Relaxed structures: PbSe2O5

A uniaxial stress strained PbSe2O5 along [010]. Positive strain is tensile. The atoms and the rest of the lattice relaxed, so that the only stress is the imposed one.

PbSe2O5 (P21/c), relaxed in r2SCAN (VASP):
{"group": "P2_1/c", "cell": {"a": 4.569, "b": 9.533, "c": 12.534, "beta": 110.8}, "sites": [["O", "4e", 0.0414, 0.0434, 0.193], ["O", "4e", 0.1164, 0.6927, 0.865], ["O", "4e", 0.1794, 0.1579, 0.0241], ["O", "4e", 0.2409, 0.09, 0.4435], ["O", "4e", 0.2919, 0.7267, 0.1521], ["Pb", "4e", 0.458, 0.0424, 0.6535], ["Se", "4e", 0.0944, 0.2491, 0.3864], ["Se", "4e", 0.1435, 0.6449, 0.4195]]}

PbSe2O5 (P21/c), -0.5% uniaxial strain along [010], relaxed in r2SCAN (VASP):
{"group": "P2_1/c", "cell": {"a": 4.576, "b": 9.484, "c": 12.545, "beta": 110.82}, "sites": [["O", "4e", 0.0415, 0.0425, 0.193], ["O", "4e", 0.1161, 0.6926, 0.8651], ["O", "4e", 0.179, 0.1571, 0.024], ["O", "4e", 0.2414, 0.0901, 0.4435], ["O", "4e", 0.2914, 0.727, 0.1523], ["Pb", "4e", 0.4574, 0.0427, 0.6535], ["Se", "4e", 0.0946, 0.2498, 0.3863], ["Se", "4e", 0.1435, 0.6443, 0.4195]]}

PbSe2O5 (P21/c), -0.5% uniaxial strain along [010], relaxed in PBEsol (VASP):
{"group": "P2_1/c", "cell": {"a": 4.492, "b": 9.406, "c": 12.442, "beta": 110.91}, "sites": [["O", "4e", 0.0006, 0.7337, 0.1537], ["O", "4e", 0.1379, 0.652, 0.4746], ["O", "4e", 0.3467, 0.5892, 0.0575], ["O", "4e", 0.3583, 0.0347, 0.1922], ["O", "4e", 0.3852, 0.1938, 0.6383], ["Pb", "4e", 0.1447, 0.5422, 0.8473], ["Se", "4e", 0.3066, 0.1423, 0.0786], ["Se", "4e", 0.3235, 0.7469, 0.616]]}

PbSe2O5 (P21/c), -1% uniaxial strain along [010], relaxed in r2SCAN (VASP):
{"group": "P2_1/c", "cell": {"a": 4.582, "b": 9.437, "c": 12.555, "beta": 110.84}, "sites": [["O", "4e", 0.0422, 0.0418, 0.193], ["O", "4e", 0.1159, 0.6925, 0.8653], ["O", "4e", 0.1786, 0.1563, 0.0239], ["O", "4e", 0.2418, 0.0901, 0.4434], ["O", "4e", 0.2909, 0.7274, 0.1525], ["Pb", "4e", 0.4567, 0.0429, 0.6534], ["Se", "4e", 0.0946, 0.2496, 0.8862], ["Se", "4e", 0.1433, 0.6437, 0.4196]]}

PbSe2O5 (P21/c), -1% uniaxial strain along [010], relaxed in PBEsol (VASP):
{"group": "P2_1/c", "cell": {"a": 4.498, "b": 9.359, "c": 12.451, "beta": 110.93}, "sites": [["O", "4e", 0.0013, 0.734, 0.1539], ["O", "4e", 0.1379, 0.6513, 0.4748], ["O", "4e", 0.3471, 0.5892, 0.0576], ["O", "4e", 0.3578, 0.034, 0.1921], ["O", "4e", 0.3847, 0.1936, 0.638], ["Pb", "4e", 0.1441, 0.5424, 0.8474], ["Se", "4e", 0.3061, 0.1417, 0.0784], ["Se", "4e", 0.3239, 0.7464, 0.6162]]}

PbSe2O5 (P21/c), -1.5% uniaxial strain along [010], relaxed in r2SCAN (VASP):
{"group": "P2_1/c", "cell": {"a": 4.589, "b": 9.389, "c": 12.565, "beta": 110.84}, "sites": [["O", "4e", 0.0428, 0.0412, 0.193], ["O", "4e", 0.1157, 0.6922, 0.8655], ["O", "4e", 0.1783, 0.1556, 0.0238], ["O", "4e", 0.2423, 0.0901, 0.4434], ["O", "4e", 0.2903, 0.7277, 0.1525], ["Pb", "4e", 0.4561, 0.0432, 0.6533], ["Se", "4e", 0.0947, 0.249, 0.886], ["Se", "4e", 0.1431, 0.6431, 0.4197]]}

PbSe2O5 (P21/c), -1.5% uniaxial strain along [010], relaxed in PBEsol (VASP):
{"group": "P2_1/c", "cell": {"a": 4.505, "b": 9.312, "c": 12.46, "beta": 110.97}, "sites": [["O", "4e", 0.0019, 0.7342, 0.1539], ["O", "4e", 0.138, 0.6506, 0.4749], ["O", "4e", 0.3475, 0.589, 0.0576], ["O", "4e", 0.3572, 0.0333, 0.1921], ["O", "4e", 0.3842, 0.1935, 0.6378], ["Pb", "4e", 0.1436, 0.5427, 0.8475], ["Se", "4e", 0.3056, 0.1411, 0.0782], ["Se", "4e", 0.3243, 0.7459, 0.6164]]}

PbSe2O5 (P21/c), -1.5% uniaxial strain along [010], other dimensions held, relaxed in r2SCAN (VASP):
{"group": "P2_1/c", "cell": {"a": 4.57, "b": 9.389, "c": 12.535, "beta": 110.79}, "sites": [["O", "4e", 0.0408, 0.0411, 0.1932], ["O", "4e", 0.1168, 0.6923, 0.8659], ["O", "4e", 0.1785, 0.155, 0.0237], ["O", "4e", 0.2404, 0.0901, 0.4432], ["O", "4e", 0.2923, 0.7288, 0.1531], ["Pb", "4e", 0.4542, 0.0432, 0.6535], ["Se", "4e", 0.0945, 0.2488, 0.8856], ["Se", "4e", 0.1447, 0.6429, 0.42]]}

PbSe2O5 (P21/c), -1.5% uniaxial strain along [010], other dimensions held, relaxed in PBEsol (VASP):
{"group": "P2_1/c", "cell": {"a": 4.486, "b": 9.312, "c": 12.442, "beta": 110.87}, "sites": [["O", "4e", 0.0013, 0.7355, 0.1547], ["O", "4e", 0.138, 0.6501, 0.4749], ["O", "4e", 0.3451, 0.5889, 0.0578], ["O", "4e", 0.3595, 0.0333, 0.1923], ["O", "4e", 0.3848, 0.1936, 0.6375], ["Pb", "4e", 0.1407, 0.5429, 0.8474], ["Se", "4e", 0.3068, 0.1408, 0.0781], ["Se", "4e", 0.3246, 0.7457, 0.6166]]}
